Relaxed structures: DyAgPb

Films of DyAgPb with (10-10) faces were cut to different thicknesses. Each has the bulk's composition, and bare surfaces. The in-plane lattice was held at the bulk's, and all atoms relaxed.

DyAgPb (P63mc), spin-polarized, relaxed in PBEsol (our DFT code):
{"group": "P6_3mc", "cell": {"a": 4.756, "c": 7.466}, "sites": [["Ag", "2b", "1/3", "2/3", 0.1875], ["Dy", "2a", 0, 0, 0.4958], ["Pb", "2b", "1/3", "2/3", 0.7785]]}

DyAgPb (P63mc), spin-polarized, relaxed in r2SCAN (VASP):
{"group": "P6_3mc", "cell": {"a": 4.783, "c": 7.623}, "sites": [["Ag", "2b", "1/3", "2/3", 0.1835], ["Dy", "2a", 0, 0, 0.4972], ["Pb", "2b", "1/3", "2/3", 0.781]]}

The (10-10) surface of DyAgPb (P63mc), 4.1 Å film, spin-polarized, relaxed in PBEsol (our DFT code):
6
Lattice="4.7564 0 0 0 7.4664 0 0 0 15.7461" pbc="T T F"
Pb 0 5.301 6.448
Ag 0 2.42 6.641
Dy 2.378 0.031 7.479
Dy 2.378 3.764 8.267
Ag 0 6.153 9.105
Pb 0 1.567 9.298

The (10-10) surface of DyAgPb (P63mc), 4.1 Å film, spin-polarized, relaxed in r2SCAN (our DFT code):
6
Lattice="4.811 0 0 0 7.6592 0 0 0 15.7461" pbc="T T F"
Pb 0 5.435 6.537
Ag 0 2.534 6.577
Dy 2.405 7.642 7.455
Dy 2.405 3.813 8.291
Pb 0 1.605 9.209
Ag 0 6.363 9.169
